Orthorhombic As2SSe2 from first principles

As2SSe2 was built from Bi2SSe2 (Pnnm) by replacing Bi by As.

Method
Structure relaxed by PBEsol in our DFT code. Also run on that structure: rMGGAC (VASP). Relaxed separately: the machine-learned potential MACE-MPA-0 and r2SCAN (VASP).

Computing times, on virtual CPUs of a shared AMD EPYC server
Method | k-points | One run
PBEsol (our DFT code) | 7×3×10 | 55 s on 1 CPU
rMGGAC (VASP) | 7×3×10 | not given
r2SCAN (VASP) | 7×3×10 | not given
HSE06 (VASP) | 4×2×6 | not given
MACE-MPA-0 | n/a | under 1 s on 1 CPU
One run is the wall time to compute the 10-atom cell from scratch, at fixed geometry with those k-points, plus any analysis of its bands, orbitals and charges, which differs between methods.

A machine-learned potential finds that this structure, once disturbed, distorts and gains at least 89 meV per atom. The formation energy's elemental references include the S8 molecule. rMGGAC is the meta-GGA MGGAC with a revised correlation, which also depends on the kinetic energy density. The density of states is a broadened average over interpolated bands, and can be 20% or more from the value at the Fermi level itself.

Structure
The crystal is orthorhombic (Immm). Its 10-atom cell in POSCAR format:
As2SSe2
1.0
5.373 0 0
0 10.9394 0
0 0 3.6446
S Se As
2 4 4
Direct
0 0 0
0.5 0.5 0.5
0 0.6622 0
0 0.3378 0
0.5 0.8378 0.5
0.5 0.1622 0.5
0.5 0.3347 0
0.5 0.6653 0
0 0.1653 0.5
0 0.8347 0.5

Stability
At 0 K, PBEsol finds it unstable, with imaginary vibration at the zone centre (down to 126i cm⁻¹).

Properties
Property | Method and value
Formation energy (eV/atom) | PBEsol gives −0.063, MACE-MPA-0 gives −0.047, r2SCAN gives 0.007
Volume per atom (Å³) | PBEsol gives 21.42, MACE-MPA-0 gives 23.08, r2SCAN gives 22.16
Bulk modulus (GPa) | PBEsol gives 54
Density of states within 0.4 eV of E_F (states/eV per atom) | PBEsol gives 0.33, rMGGAC gives 0.28, r2SCAN gives 0.34
Shear modulus (GPa) | PBEsol gives 29
Debye temperature from elasticity (K) | PBEsol gives 282

It has no band gap in PBEsol, and the states at the Fermi level are mainly Se p and S p.